Relaxed structures: PbAl2TiO6

In PbAl2TiO6, every Ti atom was replaced by Zr, Sn or Hf. Each began in the structure of PbAl2TiO6, and the atoms and the lattice relaxed within its symmetry.

PbAl2SnO6 (P-3m1), held on the lattice of PbAl2TiO6, relaxed in PBE (VASP):
{"group": "P-3m1", "cell": {"a": 3.355, "c": 11.884}, "sites": [["Al", "2d", "1/3", "2/3", 0.2669], ["O", "2c", 0, 0, 0.295], ["O", "2d", "1/3", "2/3", 0.124], ["O", "2d", "1/3", "2/3", 0.4286], ["Pb", "1a", 0, 0, 0], ["Sn", "1b", 0, 0, 0.5]]}
